Relaxed structures: TiRh4Zn2Al

In TiRh4Zn2Al, one Ti atom in 4 was replaced by V, Hf or Ta. All runs used one cell of 32 atoms, in which the atoms and the lattice relaxed.

TiRh4Zn2Al (P4/mmm), relaxed in r2SCAN+SOC:
{"group": "P4/mmm", "cell": {"a": 4.233, "c": 6.029}, "sites": [["Al", "1d", 0.5, 0.5, 0.5], ["Rh", "4i", 0, 0.5, 0.2541], ["Ti", "1a", 0, 0, 0], ["Zn", "1b", 0, 0, 0.5], ["Zn", "1c", 0.5, 0.5, 0]]}

TiRh4Zn2Al (P4/mmm), relaxed in HSE06:
{"group": "P4/mmm", "cell": {"a": 4.231, "c": 6.015}, "sites": [["Al", "1d", 0.5, 0.5, 0.5], ["Rh", "4i", 0, 0.5, 0.2537], ["Ti", "1a", 0, 0, 0], ["Zn", "1b", 0, 0, 0.5], ["Zn", "1c", 0.5, 0.5, 0]]}

V substituting for Ti in TiRh4Zn2Al (P4/mmm), 1 in 4, relaxed in r2SCAN:
{"group": "I4/mmm", "cell": {"a": 8.444, "c": 12.063}, "sites": [["Al", "8f", 0.25, 0.25, 0.25], ["Rh", "16n", 0, 0.2474, 0.1256], ["Rh", "16n", 0, 0.2506, 0.3727], ["Ti", "2b", 0, 0, 0.5], ["Ti", "4c", 0, 0.5, 0], ["V", "2a", 0, 0, 0], ["Zn", "4d", 0, 0.5, 0.25], ["Zn", "4e", 0, 0, 0.2505], ["Zn", "8h", 0.2496, 0.2496, 0.5]]}

V substituting for Ti in TiRh4Zn2Al (P4/mmm), 1 in 4, relaxed in PBEsol:
{"group": "I4/mmm", "cell": {"a": 8.409, "c": 12.023}, "sites": [["Al", "8f", 0.25, 0.25, 0.25], ["Rh", "16n", 0, 0.2473, 0.1255], ["Rh", "16n", 0, 0.2506, 0.3728], ["Ti", "2b", 0, 0, 0.5], ["Ti", "4c", 0, 0.5, 0], ["V", "2a", 0, 0, 0], ["Zn", "4d", 0, 0.5, 0.25], ["Zn", "4e", 0, 0, 0.2506], ["Zn", "8h", 0.2495, 0.2495, 0.5]]}

V substituting for Ti in TiRh4Zn2Al (P4/mmm), 1 in 4, relaxed in r2SCAN+SOC:
{"group": "I4/mmm", "cell": {"a": 8.445, "c": 12.061}, "sites": [["Al", "8f", 0.25, 0.25, 0.25], ["Rh", "16n", 0, 0.2473, 0.1256], ["Rh", "16n", 0, 0.2506, 0.3727], ["Ti", "2b", 0, 0, 0.5], ["Ti", "4c", 0, 0.5, 0], ["V", "2a", 0, 0, 0], ["Zn", "4d", 0, 0.5, 0.25], ["Zn", "4e", 0, 0, 0.2505], ["Zn", "8h", 0.2495, 0.2495, 0.5]]}

V substituting for Ti in TiRh4Zn2Al (P4/mmm), 1 in 4, relaxed in HSE06:
{"group": "I4/mmm", "cell": {"a": 8.439, "c": 12.03}, "sites": [["Al", "8f", 0.25, 0.25, 0.25], ["Rh", "16n", 0, 0.2474, 0.1253], ["Rh", "16n", 0, 0.2505, 0.373], ["Ti", "2b", 0, 0, 0.5], ["Ti", "4c", 0, 0.5, 0], ["V", "2a", 0, 0, 0], ["Zn", "4d", 0, 0.5, 0.25], ["Zn", "4e", 0, 0, 0.2504], ["Zn", "8h", 0.2497, 0.2497, 0.5]]}

Hf substituting for Ti in TiRh4Zn2Al (P4/mmm), 1 in 4, relaxed in r2SCAN:
{"group": "I4/mmm", "cell": {"a": 8.497, "c": 12.116}, "sites": [["Al", "8f", 0.25, 0.25, 0.25], ["Hf", "2a", 0, 0, 0], ["Rh", "16n", 0, 0.2498, 0.3733], ["Rh", "16n", 0, 0.2539, 0.1294], ["Ti", "2b", 0, 0, 0.5], ["Ti", "4c", 0, 0.5, 0], ["Zn", "4d", 0, 0.5, 0.25], ["Zn", "4e", 0, 0, 0.2507], ["Zn", "8h", 0.2494, 0.2494, 0.5]]}

Hf substituting for Ti in TiRh4Zn2Al (P4/mmm), 1 in 4, relaxed in PBEsol:
{"group": "I4/mmm", "cell": {"a": 8.463, "c": 12.072}, "sites": [["Al", "8f", 0.25, 0.25, 0.25], ["Hf", "2a", 0, 0, 0], ["Rh", "16n", 0, 0.2498, 0.3734], ["Rh", "16n", 0, 0.254, 0.1293], ["Ti", "2b", 0, 0, 0.5], ["Ti", "4c", 0, 0.5, 0], ["Zn", "4d", 0, 0.5, 0.25], ["Zn", "4e", 0, 0, 0.2506], ["Zn", "8h", 0.2495, 0.2495, 0.5]]}

Hf substituting for Ti in TiRh4Zn2Al (P4/mmm), 1 in 4, relaxed in r2SCAN+SOC:
{"group": "I4/mmm", "cell": {"a": 8.498, "c": 12.112}, "sites": [["Al", "8f", 0.25, 0.25, 0.25], ["Hf", "2a", 0, 0, 0], ["Rh", "16n", 0, 0.2498, 0.3733], ["Rh", "16n", 0, 0.2539, 0.1294], ["Ti", "2b", 0, 0, 0.5], ["Ti", "4c", 0, 0.5, 0], ["Zn", "4d", 0, 0.5, 0.25], ["Zn", "4e", 0, 0, 0.2507], ["Zn", "8h", 0.2494, 0.2494, 0.5]]}

Hf substituting for Ti in TiRh4Zn2Al (P4/mmm), 1 in 4, relaxed in HSE06:
{"group": "I4/mmm", "cell": {"a": 8.497, "c": 12.088}, "sites": [["Al", "8f", 0.25, 0.25, 0.25], ["Hf", "2a", 0, 0, 0], ["Rh", "16n", 0, 0.2499, 0.3735], ["Rh", "16n", 0, 0.2541, 0.1293], ["Ti", "2b", 0, 0, 0.5], ["Ti", "4c", 0, 0.5, 0], ["Zn", "4d", 0, 0.5, 0.25], ["Zn", "4e", 0, 0, 0.2508], ["Zn", "8h", 0.2493, 0.2493, 0.5]]}

Ta substituting for Ti in TiRh4Zn2Al (P4/mmm), 1 in 4, relaxed in r2SCAN:
{"group": "I4/mmm", "cell": {"a": 8.475, "c": 12.115}, "sites": [["Al", "8f", 0.25, 0.25, 0.25], ["Rh", "16n", 0, 0.2504, 0.373], ["Rh", "16n", 0, 0.2506, 0.1276], ["Ta", "2a", 0, 0, 0], ["Ti", "2b", 0, 0, 0.5], ["Ti", "4c", 0, 0.5, 0], ["Zn", "4d", 0, 0.5, 0.25], ["Zn", "4e", 0, 0, 0.2513], ["Zn", "8h", 0.2489, 0.2489, 0.5]]}

Ta substituting for Ti in TiRh4Zn2Al (P4/mmm), 1 in 4, relaxed in PBEsol:
{"group": "I4/mmm", "cell": {"a": 8.44, "c": 12.076}, "sites": [["Al", "8f", 0.25, 0.25, 0.25], ["Rh", "16n", 0, 0.2504, 0.3731], ["Rh", "16n", 0, 0.2508, 0.1276], ["Ta", "2a", 0, 0, 0], ["Ti", "2b", 0, 0, 0.5], ["Ti", "4c", 0, 0.5, 0], ["Zn", "4d", 0, 0.5, 0.25], ["Zn", "4e", 0, 0, 0.2512], ["Zn", "8h", 0.249, 0.249, 0.5]]}

Ta substituting for Ti in TiRh4Zn2Al (P4/mmm), 1 in 4, relaxed in r2SCAN+SOC:
{"group": "I4/mmm", "cell": {"a": 8.475, "c": 12.113}, "sites": [["Al", "8f", 0.25, 0.25, 0.25], ["Rh", "16n", 0, 0.2505, 0.3729], ["Rh", "16n", 0, 0.2506, 0.1276], ["Ta", "2a", 0, 0, 0], ["Ti", "2b", 0, 0, 0.5], ["Ti", "4c", 0, 0.5, 0], ["Zn", "4d", 0, 0.5, 0.25], ["Zn", "4e", 0, 0, 0.2513], ["Zn", "8h", 0.2489, 0.2489, 0.5]]}

Ta substituting for Ti in TiRh4Zn2Al (P4/mmm), 1 in 4, relaxed in HSE06:
{"group": "I4/mmm", "cell": {"a": 8.473, "c": 12.083}, "sites": [["Al", "8f", 0.25, 0.25, 0.25], ["Rh", "16n", 0, 0.2505, 0.3732], ["Rh", "16n", 0, 0.2506, 0.1273], ["Ta", "2a", 0, 0, 0], ["Ti", "2b", 0, 0, 0.5], ["Ti", "4c", 0, 0.5, 0], ["Zn", "4d", 0, 0.5, 0.25], ["Zn", "4e", 0, 0, 0.2514], ["Zn", "8h", 0.2488, 0.2488, 0.5]]}
